Crystal record: LaAg3O4 (Pm-3n)

LaAg3O4 was modelled from LaCu3O4 (Pm-3n) by replacing Cu by Ag.

Method
r2SCAN: meta-GGA DFT (our DFT code), gave the structure
HSE06: hybrid DFT (our DFT code), relaxed for itself
PBEsol: plane-wave DFT (our DFT code), relaxed for itself

Computing times, on virtual CPUs of a shared Intel Xeon server
Method | k-points | One run
r2SCAN (our DFT code) | 5×5×5 | 44 s on 1 CPU
r2SCAN (VASP) | 5×5×5 | not given
PBEsol (our DFT code) | 5×5×5 | 35 s on 1 CPU
r2SCAN+D3(BJ) (our DFT code) | 5×5×5 | 23 s on 1 CPU
MS1 (VASP) | 5×5×5 | not given
HSE12s (our DFT code) | 5×5×5 | 52 s on 6 CPUs
HSE06 (our DFT code) | 5×5×5 | 73 s on 6 CPUs
One run is the wall time to compute the 16-atom cell from scratch, at fixed geometry with those k-points, plus any analysis of its bands, orbitals and charges, which differs between methods.

HSE06 tends to make a metal's bands too wide and its moments too large, so a GGA is often nearer to measurement. The density of states is a broadened average over interpolated bands, and can be 20% or more from the value at the Fermi level itself.

Structure
The crystal is cubic (Pm-3n). Its primitive cell in fractional coordinates:
a, b, c = 6.116, 6.116, 6.116 Å; α, β, γ = 90°, 90°, 90°
O 0.25 0.25 0.25
O 0.75 0.75 0.75
O 0.25 0.75 0.75
O 0.75 0.25 0.25
O 0.75 0.75 0.25
O 0.25 0.25 0.75
O 0.75 0.25 0.75
O 0.25 0.75 0.25
Ag 0.25 0 0.5
Ag 0.75 0 0.5
Ag 0.5 0.75 0
Ag 0.5 0.25 0
Ag 0 0.5 0.75
Ag 0 0.5 0.25
La 0 0 0
La 0.5 0.5 0.5

Properties
Property | r2SCAN | HSE06 | PBEsol
Formation energy (eV/atom) | −1.243 | −0.960 | −1.141
Volume per atom (Å³) | 14.30 | 14.29 | 13.95
Bulk modulus (GPa) | n/a | n/a | 142
Density of states within 0.4 eV of E_F (states/eV per atom) | 0.34 | 0.28 | 0.33
Shear modulus (GPa) | n/a | n/a | 27
Debye temperature from elasticity (K) | n/a | n/a | 262

It has no band gap in r2SCAN, and the states at the Fermi level are mainly O p and Ag d. It has none in HSE12s or HSE06 either.

Stability
At 0 K, PBEsol finds no imaginary vibration at the zone centre, though HSE06 finds it unstable, with imaginary vibration at the zone centre (down to 88i cm⁻¹).